Crystal record: CaAgZnAl2 (Imm2)

This crystal was built from SrAgZnAl2 (Imm2) by replacing Sr by Ca.

PBEsol: plane-wave DFT, gave the structure
PET-MAD-S 1.6: machine-learned potential, relaxed for itself

Computing times, on virtual CPUs of a shared AMD EPYC server
Method | k-points | One run
PBEsol | 9×9×9 | 44 s on 1 CPU
r2SCAN | 9×9×9 | 62 s on 1 CPU
HSE06 | 7×7×7 | 56 s on 4 CPUs
HSE12s+SOC | 7×7×7 | 4.2 min on 8 CPUs
PET-MAD-S 1.6 | n/a | under 1 s on 1 CPU
One run is the wall time to compute the 5-atom cell from scratch, at fixed geometry with those k-points, plus any analysis of its bands, orbitals and charges, which differs between methods.

PBEsol: This metal's shear constants change too much with the k-mesh or smearing to give. The plasma energy is the unscreened one, from the bands' slopes on the Fermi surface, which was sampled on a fine grid of its own, and not on the k-mesh. It is not the plasmon's energy, which is shifted by transitions between bands. Among metals that have been measured, Drude fits to optical data mostly come within 10% of such values for simple and noble metals. They are up to about 40% lower for transition metals and their compounds, and lower still for strongly correlated ones. The mean over directions is a root mean square. The resistivity is only the part that phonons cause in a perfect, ordered crystal, by the Boltzmann equation with harmonic phonons and no thermal expansion. In tests, half of 74 compounds measured 1.1 to 2 times r2SCAN's value, or 1.2 to 2.1 times PBEsol's, in part from their defects. A quarter measured more, carbides often several times as much, and a few about a third less than was computed. The mean over directions is the inverse of the mean conductivity, and is near a polycrystal's value.

Method | Formation energy (eV/atom) | Volume per atom (Å³) | Resistivity from phonons at 300 K (mean over directions), in μΩ cm | Drude plasma energy (mean over directions), in eV
PBEsol | −0.238 | 19.55 | 11.2 | 6.44
PET-MAD-S 1.6 | −0.269 | 19.87 | n/a | n/a

It has no band gap in PBEsol. It has none in HSE06 or HSE12s+SOC either.

At 0 K, PBEsol finds no imaginary vibration in a supercell of 135 atoms.

The crystal is orthorhombic (Imm2). Its primitive cell in extended XYZ format, in Å:
5
Lattice="-4.185 0 0 0 4.108 0 2.0925 -2.054 -5.6867" pbc="T T T"
Al -2.093 2.054 -1.282
Al 0 2.054 -2.921
Zn 0 0 -4.49
Ca -2.093 2.054 -5.668
Ag -2.093 0 -2.867